Relaxed structures: AgCl

Films of AgCl with (001) faces were cut to different thicknesses. Each has the bulk's composition, and bare surfaces. The in-plane lattice was held at the bulk's, and all atoms relaxed.

AgCl (Fm-3m), relaxed in PBEsol (SIESTA):
{"group": "Fm-3m", "cell": {"a": 5.463}, "sites": [["Ag", "4a", 0, 0, 0], ["Cl", "4b", 0, 0, 0.5]]}

The (001) surface of AgCl (Fm-3m), 8.4 Å film, relaxed in PBE (VASP):
6
Lattice="3.9638 0 0 0 3.9638 0 0 0 18.6168" pbc="T T F"
Cl 0 0 6.448
Ag 1.982 1.982 6.563
Ag 0 0 9.308
Cl 1.982 1.982 9.308
Ag 1.982 1.982 12.054
Cl 0 0 12.169

The (001) surface of AgCl (Fm-3m), 8.4 Å film, relaxed in PBEsol (SIESTA):
6
Lattice="3.8628 0 0 0 3.8628 0 0 0 18.6168" pbc="T T F"
Cl 0 0 6.502
Ag 1.931 1.931 6.649
Ag 0 0 9.308
Cl 1.931 1.931 9.308
Ag 1.931 1.931 11.968
Cl 0 0 12.115

The (001) surface of AgCl (Fm-3m), 11.2 Å film, relaxed in PBE (VASP):
8
Lattice="3.9638 0 0 0 3.9638 0 0 0 21.4252" pbc="T T F"
Cl 0 0 6.434
Ag 1.982 1.982 6.612
Ag 0 0 9.232
Cl 1.982 1.982 9.356
Cl 0 0 12.069
Ag 1.982 1.982 12.194
Ag 0 0 14.814
Cl 1.982 1.982 14.992

The (001) surface of AgCl (Fm-3m), 11.2 Å film, relaxed in PBEsol (SIESTA):
8
Lattice="3.8628 0 0 0 3.8628 0 0 0 21.4252" pbc="T T F"
Cl 0 0 6.453
Ag 1.931 1.931 6.832
Ag 0 0 9.141
Cl 1.931 1.931 9.491
Cl 0 0 11.935
Ag 1.931 1.931 12.284
Ag 0 0 14.593
Cl 1.931 1.931 14.972

The (001) surface of AgCl (Fm-3m), 14.0 Å film, relaxed in PBE (VASP):
10
Lattice="3.9638 0 0 0 3.9638 0 0 0 24.2336" pbc="T T F"
Cl 0 0 6.441
Ag 1.982 1.982 6.588
Ag 0 0 9.266
Cl 1.982 1.982 9.334
Cl 0 0 12.117
Ag 1.982 1.982 12.117
Cl 1.982 1.982 14.899
Ag 0 0 14.967
Ag 1.982 1.982 17.645
Cl 0 0 17.792

The (001) surface of AgCl (Fm-3m), 14.0 Å film, relaxed in PBEsol (SIESTA):
10
Lattice="3.8628 0 0 0 3.8628 0 0 0 24.2336" pbc="T T F"
Cl 0 0 6.546
Ag 1.931 1.931 6.765
Ag 0 0 9.307
Cl 1.931 1.931 9.428
Cl 0 0 12.117
Ag 1.931 1.931 12.117
Cl 1.931 1.931 14.806
Ag 0 0 14.927
Ag 1.931 1.931 17.469
Cl 0 0 17.688

The (001) surface of AgCl (Fm-3m), 16.9 Å film, relaxed in PBE (VASP):
12
Lattice="3.9638 0 0 0 3.9638 0 0 0 27.042" pbc="T T F"
Cl 0 0 6.445
Ag 1.982 1.982 6.605
Ag 0 0 9.257
Cl 1.982 1.982 9.349
Cl 0 0 12.1
Ag 1.982 1.982 12.151
Ag 0 0 14.891
Cl 1.982 1.982 14.942
Cl 0 0 17.693
Ag 1.982 1.982 17.786
Ag 0 0 20.437
Cl 1.982 1.982 20.597

The (001) surface of AgCl (Fm-3m), 16.9 Å film, relaxed in PBEsol (SIESTA):
12
Lattice="3.8628 0 0 0 3.8628 0 0 0 27.042" pbc="T T F"
Cl 0 0 6.553
Ag 1.931 1.931 6.866
Ag 0 0 9.268
Cl 1.931 1.931 9.529
Cl 0 0 12.068
Ag 1.931 1.931 12.274
Ag 0 0 14.768
Cl 1.931 1.931 14.974
Cl 0 0 17.513
Ag 1.931 1.931 17.774
Ag 0 0 20.176
Cl 1.931 1.931 20.489
